Orthorhombic W2CuPd3 from first principles

W2CuPd3 was built from W2PtPd3 (Pmm2) by replacing Pt by Cu.

Method
Our DFT code relaxed the cell in r2SCAN, with our DFT code's soft PAW datasets, plane waves to 500 eV, Gaussian smearing of 0.1 eV. A copy was also relaxed with the hybrid HSE06 (our DFT code), PBEsol (our DFT code) and the machine-learned potential PET-MAD-S 1.6.

Computing times, on virtual CPUs of a shared AMD EPYC server
Method | k-points | One run
r2SCAN (our DFT code) | 15×10×5 | 1.9 min on 1 CPU
PBEsol (our DFT code) | 15×10×5 | 92 s on 1 CPU
MGGAC (VASP) | 15×10×5 | not given
r2SCAN+SOC (our DFT code) | 15×10×5 | 1.9 min on 2 CPUs
HSE06 (our DFT code) | 12×8×4 | 64 s on 6 CPUs
HISS (our DFT code) | 12×8×4 | 61 s on 6 CPUs
PET-MAD-S 1.6 | n/a | under 1 s on 1 CPU
One run is the wall time to compute the 6-atom cell from scratch, at fixed geometry with those k-points, plus any analysis of its bands, orbitals and charges, which differs between methods.

HSE06 tends to make a metal's bands too wide and its moments too large, so a GGA is often nearer to measurement. The density of states is a broadened average over interpolated bands, and can be 20% or more from the value at the Fermi level itself.

Structure
The crystal is orthorhombic (Pmm2). Its primitive cell in JSON:
{"lattice_angstrom": [[2.7179, 0.0, 0.0], [0.0, 3.9465, 0.0], [0.0, 0.0, 8.0673]], "species": ["Pd", "Pd", "Pd", "W", "W", "Cu"], "fractional": [[0.0, 0.0, 0.3223], [0.0, 0.0, 0.6623], [0.5, 0.5, 0.8408], [0.0, 0.0, 0.0004], [0.5, 0.5, 0.4984], [0.5, 0.5, 0.1657]]}

Properties
Property | r2SCAN | HSE06 | PBEsol | PET-MAD-S 1.6
Formation energy (eV/atom) | 0.073 | 0.052 | 0.002 | 0.076
Volume per atom (Å³) | 14.42 | 14.35 | 14.21 | 14.49
Bulk modulus (GPa) | n/a | n/a | 259 | 224
Density of states at E_F (states/eV per atom) | 0.53 | 0.39 | 0.55 | n/a
Shear modulus (GPa) | n/a | n/a | 107 | 95
Debye temperature from elasticity (K) | n/a | n/a | 372 | 351

It has no band gap in r2SCAN, and the states at the Fermi level are mainly W d and Pd d. It has none in HSE06 or HISS either. The force field EAM disagrees on the volume per atom, giving 15.55 Å³.

Stability
At 0 K, r2SCAN finds no imaginary vibration at the zone centre. In r2SCAN it is unstable against its elements.